Relaxed structures: CsSrBi

Hydrostatic pressure was applied to CsSrBi. The atoms and the lattice relaxed at each pressure.

CsSrBi (P4/nmm), relaxed in PBEsol (VASP):
{"group": "P4/nmm", "origin": 2, "cell": {"a": 5.711, "c": 8.903}, "sites": [["Bi", "2c", 0.25, 0.25, 0.2001], ["Cs", "2c", 0.25, 0.25, 0.6325], ["Sr", "2a", 0.25, 0.75, 0]]}

CsSrBi (P4/nmm), relaxed in LDA (GPAW):
{"group": "P4/nmm", "origin": 2, "cell": {"a": 5.614, "c": 8.739}, "sites": [["Bi", "2c", 0.25, 0.25, 0.2028], ["Cs", "2c", 0.25, 0.25, 0.6331], ["Sr", "2a", 0.25, 0.75, 0]]}

CsSrBi (P4/nmm), relaxed in PBEsol+D3(BJ) (SIESTA):
{"group": "P4/nmm", "origin": 2, "cell": {"a": 5.537, "c": 8.78}, "sites": [["Bi", "2c", 0.25, 0.25, 0.2084], ["Cs", "2c", 0.25, 0.25, 0.6336], ["Sr", "2a", 0.25, 0.75, 0]]}

CsSrBi (P4/nmm), at 1 GPa, relaxed in HSE06 (VASP):
{"group": "P4/nmm", "origin": 2, "cell": {"a": 5.678, "c": 8.879}, "sites": [["Bi", "2c", 0.25, 0.25, 0.2026], ["Cs", "2c", 0.25, 0.25, 0.632], ["Sr", "2a", 0.25, 0.75, 0]]}

CsSrBi (P4/nmm), at 1 GPa, relaxed in PBEsol (VASP):
{"group": "P4/nmm", "origin": 2, "cell": {"a": 5.592, "c": 8.754}, "sites": [["Bi", "2c", 0.25, 0.25, 0.2061], ["Cs", "2c", 0.25, 0.25, 0.6332], ["Sr", "2a", 0.25, 0.75, 0]]}

CsSrBi (P4/nmm), at 1 GPa, relaxed in r2SCAN (VASP):
{"group": "P4/nmm", "origin": 2, "cell": {"a": 5.677, "c": 8.878}, "sites": [["Bi", "2c", 0.25, 0.25, 0.2019], ["Cs", "2c", 0.25, 0.25, 0.6315], ["Sr", "2a", 0.25, 0.75, 0]]}

CsSrBi (P4/nmm), at 1 GPa, relaxed in LDA (GPAW):
{"group": "P4/nmm", "origin": 2, "cell": {"a": 5.506, "c": 8.615}, "sites": [["Bi", "2c", 0.25, 0.25, 0.2084], ["Cs", "2c", 0.25, 0.25, 0.634], ["Sr", "2a", 0.25, 0.75, 0]]}

CsSrBi (P4/nmm), at 1 GPa, relaxed in PBEsol+D3(BJ) (SIESTA):
{"group": "P4/nmm", "origin": 2, "cell": {"a": 5.44, "c": 8.664}, "sites": [["Bi", "2c", 0.25, 0.25, 0.2132], ["Cs", "2c", 0.25, 0.25, 0.6341], ["Sr", "2a", 0.25, 0.75, 0]]}

CsSrBi (P4/nmm), at 2 GPa, relaxed in HSE06 (VASP):
{"group": "P4/nmm", "origin": 2, "cell": {"a": 5.583, "c": 8.754}, "sites": [["Bi", "2c", 0.25, 0.25, 0.207], ["Cs", "2c", 0.25, 0.25, 0.6328], ["Sr", "2a", 0.25, 0.75, 0]]}

CsSrBi (P4/nmm), at 2 GPa, relaxed in PBEsol (VASP):
{"group": "P4/nmm", "origin": 2, "cell": {"a": 5.492, "c": 8.642}, "sites": [["Bi", "2c", 0.25, 0.25, 0.211], ["Cs", "2c", 0.25, 0.25, 0.6343], ["Sr", "2a", 0.25, 0.75, 0]]}

CsSrBi (P4/nmm), at 2 GPa, relaxed in r2SCAN (VASP):
{"group": "P4/nmm", "origin": 2, "cell": {"a": 5.58, "c": 8.757}, "sites": [["Bi", "2c", 0.25, 0.25, 0.2065], ["Cs", "2c", 0.25, 0.25, 0.6324], ["Sr", "2a", 0.25, 0.75, 0]]}

CsSrBi (P4/nmm), at 2 GPa, relaxed in LDA (GPAW):
{"group": "P4/nmm", "origin": 2, "cell": {"a": 5.418, "c": 8.521}, "sites": [["Bi", "2c", 0.25, 0.25, 0.2127], ["Cs", "2c", 0.25, 0.25, 0.635], ["Sr", "2a", 0.25, 0.75, 0]]}

CsSrBi (P4/nmm), at 2 GPa, relaxed in PBEsol+D3(BJ) (SIESTA):
{"group": "P4/nmm", "origin": 2, "cell": {"a": 5.358, "c": 8.572}, "sites": [["Bi", "2c", 0.25, 0.25, 0.217], ["Cs", "2c", 0.25, 0.25, 0.6346], ["Sr", "2a", 0.25, 0.75, 0]]}

CsSrBi (P4/nmm), at 3 GPa, relaxed in HSE06 (VASP):
{"group": "P4/nmm", "origin": 2, "cell": {"a": 5.498, "c": 8.655}, "sites": [["Bi", "2c", 0.25, 0.25, 0.211], ["Cs", "2c", 0.25, 0.25, 0.6337], ["Sr", "2a", 0.25, 0.75, 0]]}

CsSrBi (P4/nmm), at 3 GPa, relaxed in PBEsol (VASP):
{"group": "P4/nmm", "origin": 2, "cell": {"a": 5.409, "c": 8.553}, "sites": [["Bi", "2c", 0.25, 0.25, 0.2149], ["Cs", "2c", 0.25, 0.25, 0.635], ["Sr", "2a", 0.25, 0.75, 0]]}

CsSrBi (P4/nmm), at 3 GPa, relaxed in r2SCAN (VASP):
{"group": "P4/nmm", "origin": 2, "cell": {"a": 5.499, "c": 8.66}, "sites": [["Bi", "2c", 0.25, 0.25, 0.2102], ["Cs", "2c", 0.25, 0.25, 0.6332], ["Sr", "2a", 0.25, 0.75, 0]]}

CsSrBi (P4/nmm), at 3 GPa, relaxed in LDA (GPAW):
{"group": "P4/nmm", "origin": 2, "cell": {"a": 5.343, "c": 8.441}, "sites": [["Bi", "2c", 0.25, 0.25, 0.2163], ["Cs", "2c", 0.25, 0.25, 0.6359], ["Sr", "2a", 0.25, 0.75, 0]]}

CsSrBi (P4/nmm), at 3 GPa, relaxed in PBEsol+D3(BJ) (SIESTA):
{"group": "P4/nmm", "origin": 2, "cell": {"a": 5.287, "c": 8.497}, "sites": [["Bi", "2c", 0.25, 0.25, 0.2202], ["Cs", "2c", 0.25, 0.25, 0.6352], ["Sr", "2a", 0.25, 0.75, 0]]}
